Computed properties of VMo3Ru12 (Imm2)

This crystal was derived from VRu3 (P63/mmc) by replacing 75% of the V by Mo in an ordered pattern.

PBEsol: plane-wave DFT, gave the structure
HSE06: hybrid DFT, at the PBEsol geometry
PET-OMAD-S: machine-learned potential, relaxed for itself

Computing times, on virtual CPUs of a shared AMD EPYC server
Method | k-points | One run
PBEsol | 6×6×6 | 2.1 min on 1 CPU
r2SCAN | 6×6×6 | 2 min on 1 CPU
HSE06 | 6×6×6 | 1.9 min on 16 CPUs
HISS | 6×6×6 | 1.7 min on 16 CPUs
PET-OMAD-S | n/a | under 1 s on 1 CPU
One run is the wall time to compute the 16-atom cell from scratch, at fixed geometry with those k-points, plus any analysis of its bands, orbitals and charges, which differs between methods.

HSE06 tends to make a metal's bands too wide and its moments too large, so a GGA is often nearer to measurement. The density of states is a broadened average over interpolated bands, and can be 20% or more from the value at the Fermi level itself.

Formation energy (eV/atom): PBEsol gives −0.064, PET-OMAD-S gives −0.082
Volume per atom (Å³): PBEsol gives 13.65, PET-OMAD-S gives 13.62
Bulk modulus (GPa): PBEsol gives 322, PET-OMAD-S gives 292
Density of states within 0.4 eV of E_F (states/eV per atom): PBEsol gives 1.05, HSE06 gives 0.87
Shear modulus (GPa): PBEsol gives 171, PET-OMAD-S gives 137
Debye temperature from elasticity (K): PBEsol gives 528, PET-OMAD-S gives 473

It has no band gap in PBEsol, and the states at the Fermi level are mainly Ru d. It has none in HSE06 or HISS either.

At 0 K, PBEsol finds no imaginary vibration at the zone centre. Its PBEsol energy of mixing from VRu3 and MoRu3 in the P63/mmc structure is +7 meV/atom.

data_VMo3Ru12
_symmetry_space_group_name_H-M 'Imm2'
_symmetry_Int_Tables_number 44
_cell_length_a 5.424
_cell_length_b 8.586
_cell_length_c 9.38
_cell_angle_alpha 90
_cell_angle_beta 90
_cell_angle_gamma 90
loop_
_atom_site_label
_atom_site_fract_x
_atom_site_fract_y
_atom_site_fract_z
Mo1 0 0.2496 0.3339
V1 0 0 0.6668
Mo2 0.5 0 0.1658
Ru1 0.2516 0.2516 0.0842
Ru2 0.2479 0 0.9156
Ru3 0.2499 0 0.4177
Ru4 0 0.249 0.832
Ru5 0 0.5 0.1666
Ru6 0 0 0.1657